Crystal record: Cu2MgSi2O6 (R-3)

Cu2MgSi2O6 was modelled from Li2MgSi2O6 (R-3; itself made from Na2MgC2O6 by substitution) by replacing Li by Cu.

Structure relaxed by PBE in the program Quantum ESPRESSO. Relaxed separately: the machine-learned potential MACE-MPA-0.

Computing times, on virtual CPUs of a shared server
Method | k-points | One run
PBE (Quantum ESPRESSO) | 7×7×7 | 2.4 min on 4 CPUs
rSCAN (VASP) | 7×7×7 | not given
MACE-MPA-0 | n/a | under 1 s on 1 CPU
One run is the wall time to compute the 11-atom cell from scratch, at fixed geometry with those k-points, plus any analysis of its bands, orbitals and charges, which differs between methods.

An atom moved by 0.9 Å as the cell relaxed, so its bonds may not be those that it was built with. A machine-learned potential finds that this structure, once disturbed, distorts and gains at least 173 meV per atom.

The crystal is trigonal (R-3). Its primitive cell in JSON:
{"lattice_angstrom": [[5.2948, 0.0, 0.0], [-2.6474, -4.5855, 0.0], [0.0, 3.057, -5.5443]], "species": ["Cu", "Cu", "O", "O", "O", "O", "O", "O", "Mg", "Si", "Si"], "fractional": [[0.2492, 0.4984, 0.7477], [0.7508, 0.5016, 0.2523], [0.7241, 0.8494, 0.2222], [0.3728, 0.0969, 0.2222], [0.1253, 0.4981, 0.2222], [0.2759, 0.1506, 0.7778], [0.8747, 0.5019, 0.7778], [0.6272, 0.9031, 0.7778], [0.0, 0.0, 0.0], [0.6076, 0.2153, 0.8229], [0.3924, 0.7847, 0.1771]]}

Property | PBE | MACE-MPA-0
Band gap (eV) | 1.09 | n/a
Formation energy (eV/atom) | −1.782 | −1.894
Volume per atom (Å³) | 12.24 | 13.03
Bulk modulus (GPa) | n/a | 46

In PBE the gap is indirect; the valence edge is mainly Cu d. In VASP, PBE gives a band gap of 0.97 eV. The force field rigid-ion Morse has no result, as it relaxes the crystal to another structure.

At 0 K, MACE-MPA-0 finds no imaginary vibration in a supercell of 44 atoms.